Relaxed structures: KNaLi2S2

In KNaLi2S2, every S atom was replaced by Se or Te. Each began in the structure of KNaLi2S2, and the atoms and the lattice relaxed within its symmetry.

KNaLi2S2 (P4mm), relaxed in HSE06 (VASP):
{"group": "P4mm", "cell": {"a": 4.138, "c": 7.031}, "sites": [["K", "1a", 0, 0, 0.999], ["Li", "2c", 0, 0.5, 0.6451], ["Na", "1b", 0.5, 0.5, 0.342], ["S", "1a", 0, 0, 0.4424], ["S", "1b", 0.5, 0.5, 0.8286]]}

KNaLi2S2 (P4mm), relaxed in PBEsol (Quantum ESPRESSO):
{"group": "P4mm", "cell": {"a": 4.134, "c": 6.787}, "sites": [["K", "1a", 0, 0, 0.9984], ["Li", "2c", 0, 0.5, 0.6473], ["Na", "1b", 0.5, 0.5, 0.3197], ["S", "1a", 0, 0, 0.4463], ["S", "1b", 0.5, 0.5, 0.8431]]}

KNaLi2S2 (P4mm), relaxed in r2SCAN (VASP):
{"group": "P4mm", "cell": {"a": 4.171, "c": 6.81}, "sites": [["K", "1a", 0, 0, 0.9979], ["Li", "2c", 0, 0.5, 0.6478], ["Na", "1b", 0.5, 0.5, 0.3192], ["S", "1a", 0, 0, 0.4471], ["S", "1b", 0.5, 0.5, 0.8423]]}

KNaLi2S2 (P4mm), relaxed in WC (GPAW):
{"group": "P4mm", "cell": {"a": 4.155, "c": 6.812}, "sites": [["K", "1a", 0, 0, 0.9988], ["Li", "2c", 0, 0.5, 0.6476], ["Na", "1b", 0.5, 0.5, 0.3168], ["S", "1a", 0, 0, 0.4453], ["S", "1b", 0.5, 0.5, 0.846]]}

KNaLi2Se2 (P4mm), relaxed in HSE06 (VASP):
{"group": "P4mm", "cell": {"a": 4.354, "c": 7.105}, "sites": [["K", "1a", 0, 0, 0.9964], ["Li", "2c", 0, 0.5, 0.6476], ["Na", "1b", 0.5, 0.5, 0.3196], ["Se", "1a", 0, 0, 0.444], ["Se", "1b", 0.5, 0.5, 0.8469]]}

KNaLi2Se2 (P4mm), relaxed in PBEsol (Quantum ESPRESSO):
{"group": "P4mm", "cell": {"a": 4.321, "c": 7.044}, "sites": [["K", "1a", 0, 0, 0.9963], ["Li", "2c", 0, 0.5, 0.6479], ["Na", "1b", 0.5, 0.5, 0.3163], ["Se", "1a", 0, 0, 0.4433], ["Se", "1b", 0.5, 0.5, 0.8504]]}

KNaLi2Se2 (P4mm), relaxed in r2SCAN (VASP):
{"group": "P4mm", "cell": {"a": 4.354, "c": 7.086}, "sites": [["K", "1a", 0, 0, 0.9963], ["Li", "2c", 0, 0.5, 0.6477], ["Na", "1b", 0.5, 0.5, 0.3172], ["Se", "1a", 0, 0, 0.4439], ["Se", "1b", 0.5, 0.5, 0.8493]]}

KNaLi2Se2 (P4mm), relaxed in WC (GPAW):
{"group": "P4mm", "cell": {"a": 4.337, "c": 7.092}, "sites": [["K", "1a", 0, 0, 0.9968], ["Li", "2c", 0, 0.5, 0.6479], ["Na", "1b", 0.5, 0.5, 0.3162], ["Se", "1a", 0, 0, 0.4418], ["Se", "1b", 0.5, 0.5, 0.8515]]}

KNaLi2Te2 (P4mm), relaxed in PBEsol (Quantum ESPRESSO):
{"group": "P4mm", "cell": {"a": 4.64, "c": 7.494}, "sites": [["K", "1a", 0, 0, 0.9914], ["Li", "2c", 0, 0.5, 0.6487], ["Na", "1b", 0.5, 0.5, 0.3149], ["Te", "1a", 0, 0, 0.4387], ["Te", "1b", 0.5, 0.5, 0.8596]]}

KNaLi2Te2 (P4mm), relaxed in r2SCAN (VASP):
{"group": "P4mm", "cell": {"a": 4.687, "c": 7.561}, "sites": [["K", "1a", 0, 0, 0.9919], ["Li", "2c", 0, 0.5, 0.6488], ["Na", "1b", 0.5, 0.5, 0.3131], ["Te", "1a", 0, 0, 0.4393], ["Te", "1b", 0.5, 0.5, 0.8601]]}

KNaLi2Te2 (P4mm), relaxed in WC (GPAW):
{"group": "P4mm", "cell": {"a": 4.655, "c": 7.539}, "sites": [["K", "1a", 0, 0, 0.9923], ["Li", "2c", 0, 0.5, 0.6488], ["Na", "1b", 0.5, 0.5, 0.3136], ["Te", "1a", 0, 0, 0.4378], ["Te", "1b", 0.5, 0.5, 0.8608]]}

KNaLi2Se2 (P4mm), held on the lattice of KNaLi2S2, relaxed in HSE06 (VASP):
{"group": "P4mm", "cell": {"a": 4.138, "c": 7.031}, "sites": [["K", "1a", 0, 0, 0.0024], ["Li", "2c", 0, 0.5, 0.6473], ["Na", "1b", 0.5, 0.5, 0.3158], ["Se", "1a", 0, 0, 0.4391], ["Se", "1b", 0.5, 0.5, 0.8502]]}

KNaLi2Se2 (P4mm), held on the lattice of KNaLi2S2, relaxed in PBEsol (Quantum ESPRESSO):
{"group": "P4mm", "cell": {"a": 4.134, "c": 6.787}, "sites": [["K", "1a", 0, 0, 0.9989], ["Li", "2c", 0, 0.5, 0.6482], ["Na", "1b", 0.5, 0.5, 0.3095], ["Se", "1a", 0, 0, 0.4407], ["Se", "1b", 0.5, 0.5, 0.8565]]}

KNaLi2Se2 (P4mm), held on the lattice of KNaLi2S2, relaxed in r2SCAN (VASP):
{"group": "P4mm", "cell": {"a": 4.171, "c": 6.81}, "sites": [["K", "1a", 0, 0, 0.9983], ["Li", "2c", 0, 0.5, 0.6483], ["Na", "1b", 0.5, 0.5, 0.3094], ["Se", "1a", 0, 0, 0.4419], ["Se", "1b", 0.5, 0.5, 0.8559]]}

KNaLi2Se2 (P4mm), held on the lattice of KNaLi2S2, relaxed in WC (GPAW):
{"group": "P4mm", "cell": {"a": 4.155, "c": 6.812}, "sites": [["K", "1a", 0, 0, 0.9986], ["Li", "2c", 0, 0.5, 0.6485], ["Na", "1b", 0.5, 0.5, 0.3084], ["Se", "1a", 0, 0, 0.4395], ["Se", "1b", 0.5, 0.5, 0.8587]]}
